Relaxed structures: CoZnO2

Biaxial strain was applied to CoZnO2 in the (0001) plane. Positive strain is tensile. The atoms and the rest of the lattice relaxed, so that the only stress is the imposed one.

CoZnO2 (P3m1), spin-polarized, relaxed in PBEsol (VASP):
{"group": "P3m1", "cell": {"a": 3.187, "c": 15.683}, "sites": [["Co", "1a", 0, 0, 0.171], ["Co", "1a", 0, 0, 0.8348], ["Co", "1c", "2/3", "1/3", 0.3303], ["O", "1a", 0, 0, 0.294], ["O", "1a", 0, 0, 0.6248], ["O", "1a", 0, 0, 0.9593], ["O", "1c", "2/3", "1/3", 0.1281], ["O", "1c", "2/3", "1/3", 0.4556], ["O", "1c", "2/3", "1/3", 0.7941], ["Zn", "1a", 0, 0, 0.4985], ["Zn", "1c", "2/3", "1/3", 0.0022], ["Zn", "1c", "2/3", "1/3", 0.6677]]}

CoZnO2 (P3m1), -2.4% biaxial strain in the (0001) plane, spin-polarized, relaxed in PBEsol (VASP):
{"group": "P3m1", "cell": {"a": 3.11, "c": 16.065}, "sites": [["Co", "1a", 0, 0, 0.1735], ["Co", "1a", 0, 0, 0.8367], ["Co", "1c", "2/3", "1/3", 0.3324], ["O", "1a", 0, 0, 0.2928], ["O", "1a", 0, 0, 0.6228], ["O", "1a", 0, 0, 0.9571], ["O", "1c", "2/3", "1/3", 0.1257], ["O", "1c", "2/3", "1/3", 0.4538], ["O", "1c", "2/3", "1/3", 0.7918], ["Zn", "1a", 0, 0, 0.5006], ["Zn", "1c", "2/3", "1/3", 0.004], ["Zn", "1c", "2/3", "1/3", 0.6694]]}

CoZnO2 (P3m1), -1.2% biaxial strain in the (0001) plane, spin-polarized, relaxed in PBEsol (VASP):
{"group": "P3m1", "cell": {"a": 3.148, "c": 15.873}, "sites": [["Co", "1a", 0, 0, 0.1721], ["Co", "1a", 0, 0, 0.8358], ["Co", "1c", "2/3", "1/3", 0.3314], ["O", "1a", 0, 0, 0.2933], ["O", "1a", 0, 0, 0.6238], ["O", "1a", 0, 0, 0.9583], ["O", "1c", "2/3", "1/3", 0.127], ["O", "1c", "2/3", "1/3", 0.4547], ["O", "1c", "2/3", "1/3", 0.793], ["Zn", "1a", 0, 0, 0.4996], ["Zn", "1c", "2/3", "1/3", 0.0031], ["Zn", "1c", "2/3", "1/3", 0.6686]]}

CoZnO2 (P3m1), +1.2% biaxial strain in the (0001) plane, spin-polarized, relaxed in PBEsol (VASP):
{"group": "P3m1", "cell": {"a": 3.225, "c": 15.48}, "sites": [["Co", "1a", 0, 0, 0.1704], ["Co", "1a", 0, 0, 0.8338], ["Co", "1c", "2/3", "1/3", 0.329], ["O", "1a", 0, 0, 0.2952], ["O", "1a", 0, 0, 0.6258], ["O", "1a", 0, 0, 0.9603], ["O", "1c", "2/3", "1/3", 0.1292], ["O", "1c", "2/3", "1/3", 0.4564], ["O", "1c", "2/3", "1/3", 0.7953], ["Zn", "1a", 0, 0, 0.4973], ["Zn", "1c", "2/3", "1/3", 0.0012], ["Zn", "1c", "2/3", "1/3", 0.6666]]}

CoZnO2 (P3m1), +2.4% biaxial strain in the (0001) plane, spin-polarized, relaxed in PBEsol (VASP):
{"group": "P3m1", "cell": {"a": 3.263, "c": 15.187}, "sites": [["Co", "1a", 0, 0, 0.1712], ["Co", "1a", 0, 0, 0.8323], ["Co", "1c", "2/3", "1/3", 0.325], ["O", "1a", 0, 0, 0.299], ["O", "1a", 0, 0, 0.6265], ["O", "1a", 0, 0, 0.9619], ["O", "1c", "2/3", "1/3", 0.1318], ["O", "1c", "2/3", "1/3", 0.4565], ["O", "1c", "2/3", "1/3", 0.7968], ["Zn", "1a", 0, 0, 0.4944], ["Zn", "1c", "2/3", "1/3", 0.0005], ["Zn", "1c", "2/3", "1/3", 0.6646]]}

CoZnO2 (P3m1), +2.4% biaxial strain in the (0001) plane, other dimensions held, spin-polarized, relaxed in PBEsol (VASP):
{"group": "P3m1", "cell": {"a": 3.263, "c": 15.683}, "sites": [["Co", "1a", 0, 0, 0.1702], ["Co", "1a", 0, 0, 0.8341], ["Co", "1c", "2/3", "1/3", 0.3297], ["O", "1a", 0, 0, 0.2944], ["O", "1a", 0, 0, 0.6259], ["O", "1a", 0, 0, 0.9601], ["O", "1c", "2/3", "1/3", 0.1289], ["O", "1c", "2/3", "1/3", 0.4566], ["O", "1c", "2/3", "1/3", 0.7952], ["Zn", "1a", 0, 0, 0.4977], ["Zn", "1c", "2/3", "1/3", 0.0012], ["Zn", "1c", "2/3", "1/3", 0.6668]]}
